Relaxed structures: Na2H2OS

In Na2H2OS, every Na atom was replaced by Li, K or Ag. Each began in the structure of Na2H2OS, and the atoms and the lattice relaxed within its symmetry.

Na2H2OS (Pm), unstable to distortion according to a learned potential, relaxed in PBEsol (VASP):
{"group": "Pm", "cell": {"a": 3.595, "b": 3.919, "c": 6.025, "beta": 99.21}, "sites": [["H", "1a", 0.0642, 0, 0.6308], ["H", "1b", 0.1133, 0.5, 0.3971], ["Na", "1a", 0.2178, 0, 0.1389], ["Na", "1b", 0.6264, 0.5, 0.7663], ["O", "1a", 0.2285, 0, 0.7767], ["S", "1b", 0.7497, 0.5, 0.2901]]}

Li2H2OS (Pm), unstable to distortion according to a learned potential, relaxed in PBEsol (VASP):
{"group": "Pm", "cell": {"a": 3.422, "b": 3.615, "c": 5.224, "beta": 96.94}, "sites": [["H", "1a", 0.061, 0, 0.6535], ["H", "1b", 0.1303, 0.5, 0.3882], ["Li", "1a", 0.2315, 0, 0.1292], ["Li", "1b", 0.5324, 0.5, 0.773], ["O", "1a", 0.2957, 0, 0.7812], ["S", "1b", 0.7491, 0.5, 0.275]]}

Ag2H2OS (Pm), unstable to distortion according to a learned potential, relaxed in PBEsol (VASP):
{"group": "Pm", "cell": {"a": 4.182, "b": 4.16, "c": 4.809, "beta": 97.47}, "sites": [["Ag", "1a", 0.949, 0, 0.0746], ["Ag", "1b", 0.5825, 0.5, 0.7793], ["H", "1a", 0.1929, 0, 0.5986], ["H", "1b", 0.1387, 0.5, 0.4358], ["O", "1a", 0.3201, 0, 0.7858], ["S", "1b", 0.8168, 0.5, 0.326]]}

Ag2H2OS (Pm), held on the lattice of Na2H2OS, relaxed in PBEsol (VASP):
{"group": "Pm", "cell": {"a": 3.596, "b": 3.92, "c": 6.023, "beta": 99.22}, "sites": [["Ag", "1a", 0.9445, 0, 0.0793], ["Ag", "1b", 0.6265, 0.5, 0.7286], ["H", "1a", 0.1083, 0, 0.6509], ["H", "1b", 0.2073, 0.5, 0.4176], ["O", "1a", 0.2826, 0, 0.7954], ["S", "1b", 0.8307, 0.5, 0.3282]]}
